Relaxed structures: CrTiNbN3

The Ti and Nb atoms of CrTiNbN3 were arranged in different patterns on the sites that they share. All patterns used one cell of 12 atoms with 4 of these sites, and the atoms and the lattice relaxed.

CrTiNbN3 (P-3m1), P-3m1 order with 0% unlike pairs, spin-polarized, unstable to distortion according to a learned potential, relaxed in PBEsol (VASP):
{"group": "P-3m1", "cell": {"a": 3.008, "c": 14.417}, "sites": [["Cr", "2c", 0, 0, 0.2432], ["N", "1a", 0, 0, 0], ["N", "1b", 0, 0, 0.5], ["N", "2d", "1/3", "2/3", 0.3191], ["N", "2d", "1/3", "2/3", 0.8331], ["Nb", "2d", "1/3", "2/3", 0.5899], ["Ti", "2d", "1/3", "2/3", 0.0832]]}
